Hf4InSn (Cmmm)

The starting structure is a calculated one from the Alexandria database (agm003735216).

Method
Structure relaxed by r2SCAN in the program VASP. Also run on that structure: the hybrid HSE06 (VASP) and RPA@r2SCAN (VASP). Relaxed separately: PBEsol (VASP).

Computing times, on virtual CPUs of a shared Intel Xeon server
Method | k-points | One run
r2SCAN (VASP) | 8×8×8 | 4.7 min on 2 CPUs
PBEsol (VASP) | 8×8×8 | 3.4 min on 1 CPU
r2SCAN+rVV10 (VASP) | 8×8×8 | 5.2 min on 2 CPUs
HSE06 (VASP) | 6×6×6 | 13 min on 16 CPUs
HSE12s (VASP) | 6×6×6 | 15 min on 16 CPUs
RPA@r2SCAN (VASP) | n/a | 2.4 h on 16 CPUs
One run is the wall time to compute the 6-atom cell from scratch, at fixed geometry with those k-points, plus any analysis of its bands, orbitals and charges, which differs between methods. HSE06 (VASP) takes its exact exchange from every second k-point along each axis. HSE12s (VASP) takes its exact exchange from every second k-point along each axis. The RPA's time for a cell covers about twenty starts of its program, on the primitive cell and several k-meshes, which count as one run.

A machine-learned potential finds that this structure, once disturbed, distorts and gains at least 20 meV per atom. The RPA's numerical error is about 5 meV per atom in a crystal with a clear gap and 15 in one without, or at times three times that, so it doesn't resolve smaller differences. HSE06 tends to make a metal's bands too wide and its moments too large, so a GGA is often nearer to measurement. The density of states is a broadened average over interpolated bands, and can be 20% or more from the value at the Fermi level itself.

Structure
Orthorhombic, Cmmm (No. 65), with a = 5.101 Å, b = 9.990 Å, c = 5.094 Å
In 2a (0, 0, 0)
Sn 2c (0, 1/2, 1/2)
Hf 4i (0, 0.334, 0), 4j (0, 0.166, 1/2)

Properties
Property | r2SCAN | HSE06 | PBEsol | RPA@r2SCAN
Formation energy (eV/atom) | −0.261 | n/a | −0.265 | −0.243
Volume per atom (Å³) | 21.63 | n/a | 21.16 | n/a
Density of states at E_F (states/eV per atom) | 0.43 | 0.35 | 0.50 | n/a

It has no band gap in r2SCAN, and the states at the Fermi level are mainly Hf d. It has none in HSE06 or HSE12s either.

Stability
At 0 K, the machine-learned potential PET-MAD-S 1.6 finds it unstable against strain.